Cubic Cs3Sr from first principles

This crystal was built from Rb3Sr (Pm-3m) by replacing Rb by Cs.

How was it computed?
Structure relaxed by r2SCAN in the program VASP. Relaxed separately: PBEsol (VASP), the machine-learned potential MACE-MPA-0 and SCAN (VASP).

Computing times, on virtual CPUs of a shared Intel Xeon server
Method | k-points | One run
r2SCAN (VASP) | 6×6×6 | not given
r2SCAN (GPAW) | 6×6×6 | 3.5 min on 8 CPUs
PBEsol (VASP) | 6×6×6 | not given
SCAN (VASP) | 6×6×6 | not given
MACE-MPA-0 | n/a | under 1 s on 1 CPU
One run is the wall time to compute the 4-atom cell from scratch, at fixed geometry with those k-points, plus any analysis of its bands, orbitals and charges, which differs between methods.

The Fermi velocity is from interpolated bands, which at times puts it 10 to 20% too low. The density of states is a broadened average over interpolated bands, and can be 20% or more from the value at the Fermi level itself.

Where are the atoms?
The crystal is cubic (Pm-3m). Its primitive cell in extended XYZ format, in Å:
4
Lattice="7.3186 0 0 0 7.3186 0 0 0 7.3186" pbc="T T T"
Cs 3.659 0 0
Cs 0 3.659 0
Cs 0 0 3.659
Sr 3.659 3.659 3.659

What is known of its stability?
At 0 K, PBEsol finds no imaginary vibration at the zone centre. In r2SCAN it is unstable against its elements.

What does the calculation predict?
Formation energy (eV/atom): r2SCAN gives 0.139, PBEsol gives 0.135, MACE-MPA-0 gives 0.136, SCAN gives 0.137
Volume per atom (Å³): r2SCAN gives 98.00, PBEsol gives 87.46, MACE-MPA-0 gives 96.04, SCAN gives 94.64
Bulk modulus (GPa): r2SCAN gives 3, PBEsol gives 3, MACE-MPA-0 gives 3
Density of states at E_F (states/eV per atom): r2SCAN gives 1.21, PBEsol gives 1.32, SCAN gives 1.24
Shear modulus (GPa): r2SCAN gives 1, PBEsol gives 1, MACE-MPA-0 gives 2
Highest phonon at Γ (cm⁻¹): PBEsol gives 52, MACE-MPA-0 gives 57
Mean Fermi velocity (10⁵ m/s): r2SCAN gives 3.4, PBEsol gives 3.1, SCAN gives 3.4

It has no band gap in r2SCAN. LDA in the program GPAW disagrees on the volume per atom, giving 77.81 Å³.